Computed properties of SrPt3In2 (P6/mmm)

This crystal was modelled from SrPt3Al2 (P6/mmm) by replacing Al by In.

How was it computed?
Structure relaxed by r2SCAN in our DFT code. Relaxed separately: the hybrid HSE06 (our DFT code), PBEsol (our DFT code) and the machine-learned potential PET-MAD-S 1.6.

Computing times, on virtual CPUs of a shared AMD EPYC server
Method | k-points | One run
r2SCAN (our DFT code) | 7×7×9 | 37 s on 1 CPU
r2SCAN (VASP) | 7×7×9 | not given
PBEsol (our DFT code) | 7×7×9 | 22 s on 1 CPU
mBEEF (VASP) | 7×7×9 | not given
SCAN (VASP) | 7×7×9 | not given
HSE06 (our DFT code) | 6×6×7 | 35 s on 4 CPUs
HISS (our DFT code) | 6×6×7 | 36 s on 4 CPUs
PET-MAD-S 1.6 | n/a | under 1 s on 1 CPU
One run is the wall time to compute the 6-atom cell from scratch, at fixed geometry with those k-points, plus any analysis of its bands, orbitals and charges, which differs between methods.

A machine-learned potential finds that this structure, once disturbed, distorts and gains at least 27 meV per atom. HSE06 tends to make a metal's bands too wide and its moments too large, so a GGA is often nearer to measurement. The density of states is a broadened average over interpolated bands, and can be 20% or more from the value at the Fermi level itself.

Where are the atoms?
The crystal is hexagonal (P6/mmm). Its primitive cell in POSCAR format:
SrPt3In2
1.0
5.8125 0 0
-2.9062 5.0337 0
0 0 4.2899
In Sr Pt
2 1 3
Direct
0.3333 0.6667 0
0.6667 0.3333 0
0 0 0
0.5 0 0.5
0.5 0.5 0.5
0 0.5 0.5

What is known of its stability?
At 0 K, r2SCAN finds it unstable, with imaginary vibration at the zone centre (down to 50i cm⁻¹).

What does the calculation predict?
Property | Method and value
Formation energy (eV/atom) | r2SCAN gives −0.759, HSE06 gives −0.796, PBEsol gives −0.648, PET-MAD-S 1.6 gives −0.730
Volume per atom (Å³) | r2SCAN gives 20.92, HSE06 gives 20.97, PBEsol gives 20.47, PET-MAD-S 1.6 gives 21.01
Bulk modulus (GPa) | HSE06 gives 115, PBEsol gives 123, PET-MAD-S 1.6 gives 111
Density of states at E_F (states/eV per atom) | r2SCAN gives 0.27, HSE06 gives 0.28, PBEsol gives 0.29
Shear modulus (GPa) | HSE06 gives 58, PBEsol gives 60, PET-MAD-S 1.6 gives 52
Debye temperature from elasticity (K) | HSE06 gives 265, PBEsol gives 268, PET-MAD-S 1.6 gives 253

It has no band gap in r2SCAN. It has none in HSE06 or HISS either.